Relaxed structures: Cd4SSe2Te

In Cd4SSe2Te, a fraction x of the Cd atoms was replaced by Zn. Every composition used one cell of 8 atoms with 4 of these sites, and the atoms and the lattice relaxed.

Cd4SSe2Te (Amm2), relaxed in PBEsol (GPAW):
{"group": "Amm2", "cell": {"a": 4.32, "b": 8.648, "c": 12.208}, "sites": [["Cd", "2a", 0, 0, 0.5108], ["Cd", "2a", 0, 0, 0.9922], ["Cd", "4e", 0.5, 0.2336, 0.7488], ["S", "2b", 0.5, 0, 0.8757], ["Se", "4d", 0, 0.2458, 0.1252], ["Te", "2b", 0.5, 0, 0.3732]]}

Zn2Cd2SSe2Te (Amm2), relaxed in PBEsol (GPAW):
{"group": "Amm2", "cell": {"a": 4.149, "b": 8.293, "c": 11.888}, "sites": [["Cd", "4e", 0.5, 0.2323, 0.7487], ["S", "2b", 0.5, 0, 0.8887], ["Se", "4d", 0, 0.2479, 0.1141], ["Te", "2b", 0.5, 0, 0.383], ["Zn", "2a", 0, 0, 0.5094], ["Zn", "2a", 0, 0, 0.9933]]}

Zn3CdSSe2Te (Pm), relaxed in PBEsol (GPAW):
{"group": "Pm", "cell": {"a": 7.07, "b": 4.083, "c": 7.122, "beta": 109.52}, "sites": [["Cd", "1b", 0.9811, 0.5, 0.4814], ["S", "1b", 0.871, 0.5, 0.1073], ["Se", "1a", 0.3755, 0, 0.1245], ["Se", "1a", 0.8676, 0, 0.641], ["Te", "1b", 0.3879, 0.5, 0.6321], ["Zn", "1a", 0.5074, 0, 0.4874], ["Zn", "1a", 0.9936, 0, 0.0081], ["Zn", "1b", 0.5159, 0.5, 0.0181]]}

Zn4SSe2Te (Amm2), relaxed in PBEsol (GPAW):
{"group": "Amm2", "cell": {"a": 4.016, "b": 8.032, "c": 11.344}, "sites": [["S", "2b", 0.5, 0, 0.875], ["Se", "4d", 0, 0.2473, 0.1253], ["Te", "2b", 0.5, 0, 0.3738], ["Zn", "2a", 0, 0, 0.5111], ["Zn", "2a", 0, 0, 0.9918], ["Zn", "4e", 0.5, 0.2327, 0.7489]]}

Zn4SSe2Te (Amm2), relaxed in r2SCAN (GPAW):
{"group": "Amm2", "cell": {"a": 4.035, "b": 8.066, "c": 11.396}, "sites": [["S", "2b", 0.5, 0, 0.8748], ["Se", "4d", 0, 0.2479, 0.1253], ["Te", "2b", 0.5, 0, 0.374], ["Zn", "2a", 0, 0, 0.5108], ["Zn", "2a", 0, 0, 0.9922], ["Zn", "4e", 0.5, 0.233, 0.7489]]}
